Ho2Mn2In (C2/c)

The starting structure is that of Sr2Pt2In (C2/c), with Sr replaced by Ho, and Pt replaced by Mn.

Method
VASP relaxed the atoms and the lattice in PBE, with PBE PAW potentials (Mn_pv, In_d, Ho_3), a 520 eV cutoff, Gaussian smearing of 0.1 eV and 6×6×4 k-points along the computed cell's own vectors. The spins are collinear and spin–orbit coupling is left out, so no moment has an orbital part. An atom's moment is the part within a sphere round it, so the atoms' moments needn't add up to the cell's. In a test, such moments on V to Ni lay typically 0.2 to 0.4 μB from measured ordered moments. In a test, a search of spin orders like the one below ended with antiparallel spins for three in four known antiferromagnets, and with parallel ones for seven in eight ferromagnets.

Computing times, on virtual CPUs of a shared Intel Xeon server
Method | k-points | Work | Runs | Total CPU time
PBE (VASP) | 6×6×4 | 1 cell of 10 atoms, relaxed | 8 | 12 h
A total includes any relaxation, mostly from another method's geometry, and further runs for band edges, spin states, other properties or references, whose cells and meshes can differ.

The 4f electrons of Ho are frozen in the core, as in Ho³⁺, so no computed moment includes theirs. By Hund's rules the free ion has 10 μB, from spin and orbit together, and a crystal's field can lower that. The PBE formation energy is against the pure elements, each relaxed by the same method, and has no fitted corrections. In a test on known compounds, such values lay typically 0.05 eV per atom from measured enthalpies, and over 0.18 in one case of ten. It doesn't show whether the crystal is stable against other compounds.

Results
Property | Method and value
Net spin moment of the 10-atom cell, without the 4f electrons of Ho | PBE gives 7.08 μB
Formation energy | PBE gives −0.002 eV/atom
Volume | PBE gives 21.05 Å³ per atom

In PBE the state given has parallel spins, and no gap or one of under 0.1 eV. Its spins started with sizes of 4 μB on Mn. The crystal was first relaxed from a start with parallel spins, and two other patterns of signs were then tried at that geometry. The first state is the one given. The nearest other had antiparallel spins that cancel, and lay 9 meV per atom of Mn above it. So small a difference leaves the true order open. The relaxation kept the symmetry of the atoms and their starting spins. Any distortions of under 0.02 Å were then averaged out.

Structure
The crystal is monoclinic (C2/c). Its 10-atom cell in extended XYZ format, in Å:
10
Lattice="4.8546 -2.7924 -0.06 4.8546 2.7924 -0.06 -1.8953 0 7.7889" pbc="T T T"
Mn 1.444 1.894 7.742
Mn 5.423 1.894 3.821
Mn 6.37 -1.894 -0.073
Mn 2.391 -1.894 3.848
In 4.381 -1.934 1.887
In 3.433 1.934 5.782
Ho 2.759 0.866 2.732
Ho 6.002 0.866 1.042
Ho 5.055 -0.866 4.936
Ho 1.812 -0.866 6.627

Spin moments in μB, without the 4f electrons of Ho, in the same order of atoms:
PBE: 1.75 1.75 1.75 1.75 −0.04 −0.04 −0.07 −0.07 −0.07 −0.07